Relaxed structures: NdSBr

Films of NdSBr with (010) faces were cut to different thicknesses. Each has the bulk's composition, and bare surfaces. The in-plane lattice was held at the bulk's, and all atoms relaxed.

NdSBr (P21/c), spin-polarized, relaxed in PBEsol:
{"group": "P2_1/c", "cell": {"a": 6.924, "b": 6.974, "c": 6.797, "beta": 100.49}, "sites": [["Br", "4e", 0.4161, 0.1181, 0.7106], ["Nd", "4e", 0.1824, 0.0358, 0.2919], ["S", "4e", 0.0529, 0.7421, 0.5093]]}

The (010) surface of NdSBr (P21/c), 7.0 Å film, spin-polarized, relaxed in PBEsol:
12
Lattice="6.7984 0.0007 0 -1.2629 6.8079 0 0 0 19.4721" pbc="T T F"
Br 1.2 4.16 6.801
Nd 3.631 5.659 6.976
S -0.067 0.411 7.943
S 3.374 0.538 8.143
Br 4.61 3.906 8.954
Nd 0.353 5.639 9.364
Nd 5.183 1.17 10.108
Br 0.925 2.903 10.518
S 2.162 6.271 11.329
S 5.603 6.398 11.529
Nd 1.905 1.149 12.496
Br 4.336 2.649 12.671

The (010) surface of NdSBr (P21/c), 10.5 Å film, spin-polarized, relaxed in PBEsol:
18
Lattice="6.7984 0.0007 0 -1.2629 6.8079 0 0 0 22.9585" pbc="T T F"
Br 1.234 4.128 6.805
Nd 3.657 5.641 6.944
S -0.025 0.345 7.95
S 3.386 0.467 8.17
Br 4.648 3.864 8.87
Nd 0.393 5.561 9.413
Nd 5.208 1.169 10.064
Br 0.935 2.822 10.513
S 2.179 6.332 11.432
S 5.578 6.333 11.527
Br 4.334 2.822 12.445
Nd 1.808 1.168 12.895
Nd 3.792 5.561 13.545
Br 1.249 3.864 14.089
S -0.013 0.467 14.789
S 3.374 0.345 15.008
Nd 0.258 5.641 16.014
Br 4.634 4.129 16.154
